Relaxed structures: CoNiGeSi

Films of CoNiGeSi with (010) faces were cut to different thicknesses. Each has the bulk's composition, and bare surfaces. Indices refer to the conventional cell of the ordered crystal (P21/m). The in-plane lattice was held at the bulk's, and all atoms relaxed.

The (010) surface of CoNiGeSi (P21/m), 4.9 Å film, relaxed in PBEsol:
12
Lattice="5.8503 0.0001 0 -0.0334 5.1911 0 0 0 16.2374" pbc="T T F"
Ge 2.562 0.931 6.514
Ni 4.151 2.629 6.604
Co 4.717 0.078 6.653
Si 0.299 3.617 6.661
Si 5.431 1.588 8.119
Ni 1.712 2.548 8.119
Ge 3.33 4.18 8.119
Co 1.086 5.171 8.119
Co 4.717 0.078 9.584
Ni 4.151 2.629 9.633
Si 0.299 3.617 9.577
Ge 2.562 0.931 9.724

The (010) surface of CoNiGeSi (P21/m), 8.1 Å film, relaxed in PBEsol:
20
Lattice="5.8503 0.0001 0 -0.0334 5.1911 0 0 0 19.4749" pbc="T T F"
Ge 2.543 0.918 6.456
Co 4.713 0.1 6.656
Ni 4.109 2.612 6.708
Si 0.233 3.606 6.701
Ni 1.727 2.561 8.032
Ge 3.327 4.241 8.136
Co 1.094 5.15 8.079
Si 5.451 1.568 8.16
Co 4.795 0.023 9.737
Ge 2.468 1.001 9.737
Ni 4.149 2.62 9.737
Si 0.485 3.601 9.737
Si 5.451 1.568 11.315
Ge 3.327 4.241 11.339
Ni 1.727 2.561 11.443
Co 1.094 5.15 11.396
Co 4.713 0.1 12.819
Ni 4.109 2.612 12.767
Si 0.233 3.606 12.774
Ge 2.543 0.918 13.019

The (010) surface of CoNiGeSi (P21/m), 9.7 Å film, relaxed in PBEsol:
24
Lattice="5.8503 0.0001 0 -0.0334 5.1911 0 0 0 21.0936" pbc="T T F"
Ge 2.543 0.914 6.465
Co 4.702 0.1 6.688
Ni 4.098 2.614 6.703
Si 0.222 3.604 6.676
Ni 1.705 2.558 8.043
Co 1.072 5.153 8.038
Ge 3.304 4.223 8.136
Si 5.443 1.589 8.163
Co 4.763 0.04 9.708
Ge 2.437 0.966 9.73
Ni 4.119 2.607 9.746
Si 0.445 3.632 9.722
Ni 1.698 2.584 11.347
Si 5.372 1.56 11.372
Ge 3.38 4.226 11.364
Co 1.054 5.151 11.386
Si 0.374 3.602 12.931
Ge 2.513 0.969 12.957
Co 4.745 0.038 13.055
Ni 4.112 2.633 13.051
Si 5.595 1.588 14.418
Ni 1.719 2.577 14.391
Co 1.115 5.091 14.406
Ge 3.273 4.278 14.628
